Crystal record: BaPt2Se3 (P41212)

BaPt2Se3 was derived from BaPt2S3 (P41212) by replacing S by Se.

VASP relaxed the cell in PBE, with PBE PAW potentials (Se, Ba_sv, Pt), a 450 eV cutoff, Gaussian smearing of 0.02 eV. That geometry also served for the hybrid HSE06@PBE (GPAW). A copy was also relaxed with the machine-learned potential SevenNet-l3i5.

Computing times, on virtual CPUs of a shared server
Method | k-points | One run
PBE (VASP) | 3×3×2 | not given
HSE06@PBE (GPAW) | 2×2×1 | 3 min on 8 CPUs
SevenNet-l3i5 | n/a | 1 s on 1 CPU
One run is the wall time to compute the 24-atom cell from scratch, at fixed geometry with those k-points, plus any analysis of its bands, orbitals and charges, which differs between methods.

In a related crystal, the harmonic-mean hole mass still moved on a denser k-mesh. The HSE06@PBE k-mesh misses a band edge, which was reached by a step of 0.26 eV along the PBE bands. Spin-orbit coupling is left out of the properties listed below, though the crystal holds Pt. In PBE, the conduction edge lies off the points of symmetry and was only roughly located, which at times puts the electron mass 10% or more off.

The crystal is tetragonal, P41212 (No. 92), with a = 7.167 Å, c = 13.056 Å. Its sites are Se 8b (0.357, 0.248, 0.2431), 4a (0.246, 0.246, 0); Ba 4a (0.655, 0.655, 0); Pt 8b (0.252, 0.498, 0.1242).

At 0 K, SevenNet-l3i5 finds no imaginary vibration at the zone centre.

Band gap (eV): PBE gives 0.74, HSE06@PBE gives 1.63
Formation energy (eV/atom): PBE gives −0.892, SevenNet-l3i5 gives −0.899
Volume per atom (Å³): PBE gives 27.94, SevenNet-l3i5 gives 27.71
Bulk modulus (GPa): SevenNet-l3i5 gives 46
Harmonic-mean electron mass (m_e): PBE gives 0.969
Harmonic-mean hole mass (m_e): PBE gives 2.35

In PBE the gap is indirect; the valence edge is mainly Pt d and Se p; the conduction edge is mainly Pt d.